Computed properties of HgCu5 (P-62m)

This crystal was modelled from AuCu5 (P-62m) by replacing Au by Hg.

r2SCAN: meta-GGA DFT (our DFT code), gave the structure
HSE06: hybrid DFT (our DFT code), relaxed for itself
PBEsol: plane-wave DFT (our DFT code), relaxed for itself
RPA@r2SCAN: random-phase approximation (VASP), at the r2SCAN geometry

Computing times, on virtual CPUs of a shared AMD EPYC server
Method | k-points | One run
r2SCAN (our DFT code) | 10×10×9 | 58 s on 1 CPU
PBEsol (our DFT code) | 10×10×9 | 35 s on 1 CPU
MS2 (VASP) | 10×10×9 | not given
TM (VASP) | 10×10×9 | not given
HISS (our DFT code) | 8×8×7 | 46 s on 6 CPUs
HSE06 (our DFT code) | 8×8×7 | 44 s on 6 CPUs
RPA@r2SCAN (VASP) | n/a | not given
One run is the wall time to compute the 6-atom cell from scratch, at fixed geometry with those k-points, plus any analysis of its bands, orbitals and charges, which differs between methods. The RPA's time for a cell covers about twenty starts of its program, on the primitive cell and several k-meshes, which count as one run.

r2SCAN: This metal's shear constants change too much with the k-mesh or smearing to give. The RPA's numerical error is about 5 meV per atom in a crystal with a clear gap and 15 in one without, or at times three times that, so it doesn't resolve smaller differences. HSE06 tends to make a metal's bands too wide and its moments too large, so a GGA is often nearer to measurement. The density of states is a broadened average over interpolated bands, and can be 20% or more from the value at the Fermi level itself.

The crystal is hexagonal (P-62m). Its primitive cell in fractional coordinates:
a, b, c = 4.606, 4.606, 4.253 Å; α, β, γ = 90°, 90°, 120°
Cu 0.3333 0.6667 0
Cu 0.6667 0.3333 0
Cu 0.3653 0 0.5
Cu 0.6347 0.6347 0.5
Cu 0 0.3653 0.5
Hg 0 0 0

Property | r2SCAN | HSE06 | PBEsol | RPA@r2SCAN
Formation energy (eV/atom) | 0.099 | 0.040 | 0.071 | 0.050
Volume per atom (Å³) | 13.02 | 13.52 | 12.80 | n/a
Bulk modulus (GPa) | 137 | 114 | 147 | n/a
Density of states at E_F (states/eV per atom) | 0.28 | 0.23 | 0.29 | n/a
Highest phonon at Γ (cm⁻¹) | n/a | 202 | 226 | n/a

It has no band gap in r2SCAN. It has none in HISS or HSE06 either.

At 0 K, PBEsol finds no imaginary vibration at the zone centre. In r2SCAN it is unstable against its elements.